Monoclinic Sr2TlInCl2Br4 from first principles

Sr2TlInCl2Br4 was built from SrInClBr2 (P21/m) by replacing 50% of the In by Tl in an ordered pattern.

We optimised the atoms and lattice with plane-wave r2SCAN in our DFT code, keeping the symmetry. We then ran G0W0@r2SCAN (VASP) on the result. For comparison we relaxed it with PBEsol (our DFT code).

Computing times, on virtual CPUs of a shared AMD EPYC server
Method | k-points | One run
r2SCAN (our DFT code) | 3×5×3 | 69 s on 1 CPU
PBEsol (our DFT code) | 3×5×3 | 40 s on 1 CPU
rSCAN (GPAW) | 3×5×3 | not given
r2SCAN0 (VASP) | 2×3×2 | not given
HSE06 (our DFT code) | 2×3×2 | 64 s on 1 CPU
G0W0@r2SCAN (VASP) | 2×3×2 | not given
evGW@r2SCAN (VASP) | 2×3×1 | not given
One run is the wall time to compute the 10-atom cell from scratch, at fixed geometry with those k-points, plus any analysis of its bands, orbitals and charges, which differs between methods.

The G0W0@r2SCAN gap is rough, as its basis and k-mesh aren't fully converged. Spin-orbit coupling is left out of the properties listed below, though the crystal holds Tl. The formation energy's elemental references include the Br2 molecule.

data_Sr2TlInCl2Br4
_symmetry_space_group_name_H-M 'Pm'
_symmetry_Int_Tables_number 6
_cell_length_a 7.702
_cell_length_b 4.743
_cell_length_c 9.485
_cell_angle_alpha 90
_cell_angle_beta 90.64
_cell_angle_gamma 90
loop_
_atom_site_label
_atom_site_fract_x
_atom_site_fract_y
_atom_site_fract_z
Cl1 0.6332 0 0.5851
Cl2 0.3632 0.5 0.4185
Br1 0.3456 0 0.889
Br2 0.6452 0.5 0.1099
Br3 0.9841 0 0.3217
Br4 0.0082 0.5 0.6829
Sr1 0.2482 0 0.5739
Sr2 0.7476 0.5 0.4256
Tl1 0.777 0 0.9089
In1 0.2475 0.5 0.0844

Property | r2SCAN | G0W0@r2SCAN | PBEsol
Band gap (eV) | 3.23 | 4.78 | 2.75
Formation energy (eV/atom) | −1.983 | n/a | −1.758
Volume per atom (Å³) | 34.65 | n/a | 33.01
Mean static permittivity | 9.7 | n/a | 10.3

In r2SCAN the gap is nearly direct; the valence edge is mainly Br p and In s; the conduction edge is mainly Tl p and In p. evGW@r2SCAN tends to overestimate gaps. The self-consistent evGW@r2SCAN in the program VASP gives a band gap of 5.37 eV.

At 0 K, r2SCAN finds no imaginary vibration at the zone centre.